Crystal record: Mg6SSe3Te2 (P3m1)

Mg6SSe3Te2 was modelled from Cd6SSe3Te2 (P3m1; itself made from CdSe by substitution) by replacing Cd by Mg.

Method
r2SCAN: meta-GGA DFT (VASP), gave the structure
PBEsol: plane-wave DFT (VASP), relaxed for itself
PET-OMat-S+D3(BJ): machine-learned potential, relaxed for itself

Computing times, on virtual CPUs of a shared Intel Xeon server
Method | k-points | One run
r2SCAN (VASP) | 8×8×1 | 6.4 min on 1 CPU
PBEsol (VASP) | 8×8×1 | 82 s on 1 CPU
HSEsol (VASP) | 4×4×1 | 4.1 min on 1 CPU
PET-OMat-S+D3(BJ) | n/a | under 1 s on 1 CPU
One run is the wall time to compute the 12-atom cell from scratch, at fixed geometry with those k-points, plus any analysis of its bands, orbitals and charges, which differs between methods.

Spin-orbit coupling is left out of the properties listed below, though the crystal holds Te. The formation energy's elemental references include the S8 molecule.

Structure
The crystal is trigonal (P3m1). Its primitive cell in extended XYZ format, in Å:
12
Lattice="-4.2991 0 0 2.1495 3.7231 0 0 0 -20.9022" pbc="T T T"
S 0 2.482 -18.058
Se -2.15 1.241 -14.874
Se 0 2.482 -11.531
Se 0 2.482 -4.277
Mg -2.15 1.241 -17.446
Mg 0 2.482 -14.108
Mg -2.15 1.241 -10.769
Mg 0 2.482 -6.854
Mg -2.15 1.241 -3.512
Mg 0 2.482 -20.496
Te -2.15 1.241 -7.966
Te -2.15 1.241 -0.71

Properties
Property | r2SCAN | PBEsol | PET-OMat-S+D3(BJ)
Band gap (eV) | 2.19 | 1.50 | n/a
Formation energy (eV/atom) | −1.332 | −1.092 | −1.105
Volume per atom (Å³) | 27.88 | 27.72 | 27.41
Bulk modulus (GPa) | n/a | n/a | 46
Harmonic-mean electron mass (m_e) | 0.241 | 0.206 | n/a

In r2SCAN the gap is direct; the valence edge is mainly Te p; the conduction edge is mainly Mg s and Se s. Local-orbital LDA in the program CP2K has no result, as its relaxation didn't settle in 14 steps.

Stability
At 0 K, PET-OMat-S+D3(BJ) finds no imaginary vibration in a supercell of 48 atoms.